Trigonal KSrRhF6 from first principles

This crystal was built from NaSrRhF6 (P312) by replacing Na by K.

Method
Our DFT code relaxed the cell in r2SCAN, with our DFT code's soft PAW datasets, plane waves to 500 eV, Gaussian smearing of 0.02 eV. A copy was also relaxed with the hybrid HSE06 (VASP) and PBEsol (Quantum ESPRESSO).

Computing times, on virtual CPUs of a shared AMD EPYC server
Method | k-points | One run
r2SCAN (our DFT code) | 6×6×5 | 56 s on 1 CPU
PBEsol (Quantum ESPRESSO) | 6×6×5 | not given
r2SCAN-L (VASP) | 6×6×5 | not given
r2SCAN+SOC (our DFT code) | 6×6×5 | 90 s on 1 CPU
HISS (our DFT code) | 3×3×3 | 62 s on 1 CPU
HSE06 (VASP) | 3×3×3 | not given
One run is the wall time to compute the 9-atom cell from scratch, at fixed geometry with those k-points, plus any analysis of its bands, orbitals and charges, which differs between methods. Semilocal runs correct the energies, forces and stresses of HISS (our DFT code) and HSE06 (VASP) for a coarse k-mesh, and a single run's time leaves them out.

The HSE06 k-mesh is coarse, which can put its gap about 0.05 eV off.

Structure
The crystal is trigonal (P312). Its primitive cell in JSON:
{"lattice_angstrom": [[5.8433, 0.0, 0.0], [-2.9217, 5.0604, 0.0], [0.0, 0.0, 5.0451]], "species": ["F", "F", "F", "F", "F", "F", "K", "Sr", "Rh"], "fractional": [[0.4009, 0.0458, 0.769], [0.9542, 0.3551, 0.769], [0.6449, 0.5991, 0.769], [0.9542, 0.5991, 0.231], [0.6449, 0.0458, 0.231], [0.4009, 0.3551, 0.231], [0.0, 0.0, 0.0], [0.3333, 0.6667, 0.5], [0.6667, 0.3333, 0.0]]}

Properties
Property | r2SCAN | HSE06 | PBEsol
Band gap (eV) | 2.62 | 4.55 | 1.93
Formation energy (eV/atom) | −2.865 | −2.820 | −2.598
Volume per atom (Å³) | 16.58 | 16.78 | 16.36
Bulk modulus (GPa) | n/a | n/a | 55
Mean electronic permittivity | 2.28 | n/a | 2.42
Shear modulus (GPa) | n/a | n/a | 19

In r2SCAN the gap is nearly direct; the valence edge is mainly Rh d and F p; the conduction edge is mainly Rh d and F p. The hybrid HISS in our DFT code disagrees on the band gap, giving 5.93 eV.

Stability
At 0 K, r2SCAN finds it unstable, with imaginary vibration at the zone centre (down to 59i cm⁻¹).